Orthorhombic Na3VAs2Cl2 from first principles

This crystal was modelled from Na3VP2Cl2 (Fmm2; itself made from Ag3VO4 by substitution) by replacing P by As.

How was it computed?
Structure relaxed by PBE in the program VASP. Also run on that structure: r2SCAN (GPAW). Relaxed separately: the machine-learned potential PET-OMat-S.

Computing times, on virtual CPUs of a shared server
Method | k-points | One run
PBE (VASP) | 7×7×7 | not given
r2SCAN (GPAW) | 7×7×7 | 5.3 min on 6 CPUs
PET-OMat-S | n/a | under 1 s on 1 CPU
One run is the wall time to compute the 8-atom cell from scratch, at fixed geometry with those k-points, plus any analysis of its bands, orbitals and charges, which differs between methods.

A machine-learned potential finds that this structure, once disturbed, distorts and gains at least 45 meV per atom.

What does the calculation predict?
Method | Band gap (eV) | Formation energy (eV/atom) | Volume per atom (Å³) | Harmonic-mean hole mass (m_e)
PBE | 0.49 | −0.714 | 29.72 | 0.91
PET-OMat-S | n/a | −0.773 | 29.73 | n/a
r2SCAN | 0.72 | n/a | n/a | 1.03

In PBE the gap is nearly direct; the valence edge is mainly As p; the conduction edge is mainly V d. Local-orbital PBE in the program SIESTA has no result, as its relaxation didn't settle in 14 steps.

What is known of its stability?
At 0 K, PET-OMat-S finds a vibration that is very soft or unstable.

Where are the atoms?
{"space_group": "Fmm2 (No. 42)", "abc_angstrom": [8.465, 9.319, 12.057], "angles": [90, 90, 90], "sites": [["Na", "8b", 0.25, 0.25, 0.2639], ["Na", "4a", 0, 0, 0.5166], ["As", "8c", 0, 0.1991, 0.0978], ["Cl", "8d", 0.2742, 0, 0.3828], ["V", "4a", 0, 0, 0.9943]]}

Na has 2 As at 2.95 to 2.97 and 2 Cl at 2.74 to 2.83 Å; V has 2 As at 2.24 and 2 Cl at 2.34 Å.